Relaxed structures: SnHg3Se4

In SnHg3Se4, one Sn atom in 4 was replaced by Al, Cu or In. All runs used one cell of 32 atoms, in which the atoms and the lattice relaxed.

SnHg3Se4 (I-42m), relaxed in BEEF-vdW (VASP):
{"group": "I-42m", "cell": {"a": 6.483, "c": 12.902}, "sites": [["Hg", "2a", 0, 0, 0], ["Hg", "4d", 0, 0.5, 0.25], ["Se", "8i", 0.2405, 0.2405, 0.8708], ["Sn", "2b", 0, 0, 0.5]]}

SnHg3Se4 (I-42m), relaxed in LDA (CP2K):
{"group": "I-42m", "cell": {"a": 6.218, "c": 12.4}, "sites": [["Hg", "2a", 0, 0, 0], ["Hg", "4d", 0, 0.5, 0.25], ["Se", "8i", 0.2382, 0.2382, 0.8696], ["Sn", "2b", 0, 0, 0.5]]}

Al substituting for Sn in SnHg3Se4 (I-42m), 1 in 4, relaxed in r2SCAN (our DFT code):
{"group": "I-4m2", "cell": {"a": 8.849, "c": 25.151}, "sites": [["Al", "2a", 0, 0, 0], ["Hg", "4e", 0, 0, 0.2612], ["Hg", "4f", 0, 0.5, 0.0023], ["Hg", "16j", 0.2371, 0.2426, 0.123], ["Se", "8i", 0, 0.2293, 0.9455], ["Se", "8i", 0, 0.2295, 0.1888], ["Se", "8i", 0, 0.2495, 0.6783], ["Se", "8i", 0, 0.2607, 0.4339], ["Sn", "2b", 0, 0, 0.5], ["Sn", "2c", 0, 0.5, 0.25], ["Sn", "2d", 0, 0.5, 0.75]]}

Al substituting for Sn in SnHg3Se4 (I-42m), 1 in 4, relaxed in PBEsol (our DFT code):
{"group": "I-4m2", "cell": {"a": 8.774, "c": 24.954}, "sites": [["Al", "2a", 0, 0, 0], ["Hg", "4e", 0, 0, 0.2595], ["Hg", "4f", 0, 0.5, 0.0021], ["Hg", "16j", 0.2389, 0.2428, 0.123], ["Se", "8i", 0, 0.2311, 0.1883], ["Se", "8i", 0, 0.2321, 0.9449], ["Se", "8i", 0, 0.2487, 0.6791], ["Se", "8i", 0, 0.2606, 0.4339], ["Sn", "2b", 0, 0, 0.5], ["Sn", "2c", 0, 0.5, 0.25], ["Sn", "2d", 0, 0.5, 0.75]]}

Al substituting for Sn in SnHg3Se4 (I-42m), 1 in 4, relaxed in BEEF-vdW (VASP):
{"group": "I-4m2", "cell": {"a": 9.079, "c": 25.675}, "sites": [["Al", "2a", 0, 0, 0], ["Hg", "4e", 0, 0, 0.2608], ["Hg", "4f", 0, 0.5, 0.0042], ["Hg", "16j", 0.2373, 0.2414, 0.1229], ["Se", "8i", 0, 0.2265, 0.9463], ["Se", "8i", 0, 0.2337, 0.1893], ["Se", "8i", 0, 0.2522, 0.6794], ["Se", "8i", 0, 0.2569, 0.4342], ["Sn", "2b", 0, 0, 0.5], ["Sn", "2c", 0, 0.5, 0.25], ["Sn", "2d", 0, 0.5, 0.75]]}

Al substituting for Sn in SnHg3Se4 (I-42m), 1 in 4, relaxed in HSE06 (our DFT code):
{"group": "I-4m2", "cell": {"a": 8.856, "c": 25.149}, "sites": [["Al", "2a", 0, 0, 0], ["Hg", "4e", 0, 0, 0.26], ["Hg", "4f", 0, 0.5, 0.0025], ["Hg", "16j", 0.2382, 0.2432, 0.1229], ["Se", "8i", 0, 0.2275, 0.1875], ["Se", "8i", 0, 0.2305, 0.9452], ["Se", "8i", 0, 0.2458, 0.678], ["Se", "8i", 0, 0.2627, 0.4337], ["Sn", "2b", 0, 0, 0.5], ["Sn", "2c", 0, 0.5, 0.25], ["Sn", "2d", 0, 0.5, 0.75]]}

Cu substituting for Sn in SnHg3Se4 (I-42m), 1 in 4, relaxed in r2SCAN (our DFT code):
{"group": "I-4m2", "cell": {"a": 8.783, "c": 24.939}, "sites": [["Cu", "2a", 0, 0, 0], ["Hg", "4e", 0, 0, 0.2502], ["Hg", "4f", 0, 0.5, 0.5089], ["Hg", "16j", 0.2355, 0.2507, 0.88], ["Se", "8i", 0, 0.2287, 0.9459], ["Se", "8i", 0, 0.239, 0.1829], ["Se", "8i", 0, 0.2395, 0.6815], ["Se", "8i", 0, 0.2544, 0.4395], ["Sn", "2b", 0, 0, 0.5], ["Sn", "2c", 0, 0.5, 0.25], ["Sn", "2d", 0, 0.5, 0.75]]}

Cu substituting for Sn in SnHg3Se4 (I-42m), 1 in 4, relaxed in PBEsol (our DFT code):
{"group": "I-4m2", "cell": {"a": 8.707, "c": 24.71}, "sites": [["Cu", "2a", 0, 0, 0], ["Hg", "4e", 0, 0, 0.2511], ["Hg", "4f", 0, 0.5, 0.5089], ["Hg", "16j", 0.2371, 0.2499, 0.8799], ["Se", "8i", 0, 0.2277, 0.9456], ["Se", "8i", 0, 0.2393, 0.1836], ["Se", "8i", 0, 0.2405, 0.6814], ["Se", "8i", 0, 0.2582, 0.4388], ["Sn", "2b", 0, 0, 0.5], ["Sn", "2c", 0, 0.5, 0.25], ["Sn", "2d", 0, 0.5, 0.75]]}

Cu substituting for Sn in SnHg3Se4 (I-42m), 1 in 4, relaxed in BEEF-vdW (VASP):
{"group": "I-4m2", "cell": {"a": 9.007, "c": 25.527}, "sites": [["Cu", "2a", 0, 0, 0], ["Hg", "4e", 0, 0, 0.2493], ["Hg", "4f", 0, 0.5, 0.5079], ["Hg", "16j", 0.235, 0.2516, 0.8797], ["Se", "8i", 0, 0.2286, 0.9459], ["Se", "8i", 0, 0.2421, 0.6827], ["Se", "8i", 0, 0.2427, 0.1834], ["Se", "8i", 0, 0.2511, 0.4397], ["Sn", "2b", 0, 0, 0.5], ["Sn", "2c", 0, 0.5, 0.25], ["Sn", "2d", 0, 0.5, 0.75]]}

Cu substituting for Sn in SnHg3Se4 (I-42m), 1 in 4, relaxed in HSE06 (our DFT code):
{"group": "I-4m2", "cell": {"a": 8.791, "c": 24.966}, "sites": [["Cu", "2a", 0, 0, 0], ["Hg", "4e", 0, 0, 0.25], ["Hg", "4f", 0, 0.5, 0.5078], ["Hg", "16j", 0.2358, 0.2508, 0.8797], ["Se", "8i", 0, 0.233, 0.9449], ["Se", "8i", 0, 0.2376, 0.1824], ["Se", "8i", 0, 0.238, 0.6815], ["Se", "8i", 0, 0.253, 0.4395], ["Sn", "2b", 0, 0, 0.5], ["Sn", "2c", 0, 0.5, 0.25], ["Sn", "2d", 0, 0.5, 0.75]]}

In substituting for Sn in SnHg3Se4 (I-42m), 1 in 4, relaxed in r2SCAN (our DFT code):
{"group": "I-4m2", "cell": {"a": 8.91, "c": 25.218}, "sites": [["Hg", "4e", 0, 0, 0.2553], ["Hg", "4f", 0, 0.5, 0.0007], ["Hg", "16j", 0.2439, 0.2476, 0.1242], ["In", "2a", 0, 0, 0], ["Se", "8i", 0, 0.2332, 0.1864], ["Se", "8i", 0, 0.2425, 0.6815], ["Se", "8i", 0, 0.2473, 0.9398], ["Se", "8i", 0, 0.2627, 0.4342], ["Sn", "2b", 0, 0, 0.5], ["Sn", "2c", 0, 0.5, 0.25], ["Sn", "2d", 0, 0.5, 0.75]]}

In substituting for Sn in SnHg3Se4 (I-42m), 1 in 4, relaxed in PBEsol (our DFT code):
{"group": "I-4m2", "cell": {"a": 8.823, "c": 25.051}, "sites": [["Hg", "4e", 0, 0, 0.2549], ["Hg", "4f", 0, 0.5, 0.0013], ["Hg", "16j", 0.2443, 0.2475, 0.1243], ["In", "2a", 0, 0, 0], ["Se", "8i", 0, 0.235, 0.1867], ["Se", "8i", 0, 0.2437, 0.682], ["Se", "8i", 0, 0.2488, 0.9397], ["Se", "8i", 0, 0.2616, 0.4343], ["Sn", "2b", 0, 0, 0.5], ["Sn", "2c", 0, 0.5, 0.25], ["Sn", "2d", 0, 0.5, 0.75]]}

In substituting for Sn in SnHg3Se4 (I-42m), 1 in 4, relaxed in BEEF-vdW (VASP):
{"group": "I-4m2", "cell": {"a": 9.129, "c": 25.822}, "sites": [["Hg", "4e", 0, 0, 0.2549], ["Hg", "4f", 0, 0.5, 0.0011], ["Hg", "16j", 0.2442, 0.2478, 0.1243], ["In", "2a", 0, 0, 0], ["Se", "8i", 0, 0.2372, 0.187], ["Se", "8i", 0, 0.2454, 0.6827], ["Se", "8i", 0, 0.2459, 0.94], ["Se", "8i", 0, 0.2595, 0.4348], ["Sn", "2b", 0, 0, 0.5], ["Sn", "2c", 0, 0.5, 0.25], ["Sn", "2d", 0, 0.5, 0.75]]}

In substituting for Sn in SnHg3Se4 (I-42m), 1 in 4, relaxed in HSE06 (our DFT code):
{"group": "I-4m2", "cell": {"a": 8.912, "c": 25.224}, "sites": [["Hg", "4e", 0, 0, 0.2542], ["Hg", "4f", 0, 0.5, 0.0003], ["Hg", "16j", 0.2451, 0.2479, 0.1242], ["In", "2a", 0, 0, 0], ["Se", "8i", 0, 0.2328, 0.1856], ["Se", "8i", 0, 0.2405, 0.6818], ["Se", "8i", 0, 0.2482, 0.9394], ["Se", "8i", 0, 0.2641, 0.434], ["Sn", "2b", 0, 0, 0.5], ["Sn", "2c", 0, 0.5, 0.25], ["Sn", "2d", 0, 0.5, 0.75]]}

In substituting for Sn in SnHg3Se4 (I-42m), 1 in 4, relaxed in LDA (CP2K):
{"group": "I-4m2", "cell": {"a": 8.747, "c": 24.848}, "sites": [["Hg", "4e", 0, 0, 0.2546], ["Hg", "4f", 0, 0.5, 0.001], ["Hg", "16j", 0.2447, 0.2473, 0.1243], ["In", "2a", 0, 0, 0], ["Se", "8i", 0, 0.2356, 0.1867], ["Se", "8i", 0, 0.2439, 0.6822], ["Se", "8i", 0, 0.2494, 0.9395], ["Se", "8i", 0, 0.2613, 0.4344], ["Sn", "2b", 0, 0, 0.5], ["Sn", "2c", 0, 0.5, 0.25], ["Sn", "2d", 0, 0.5, 0.75]]}
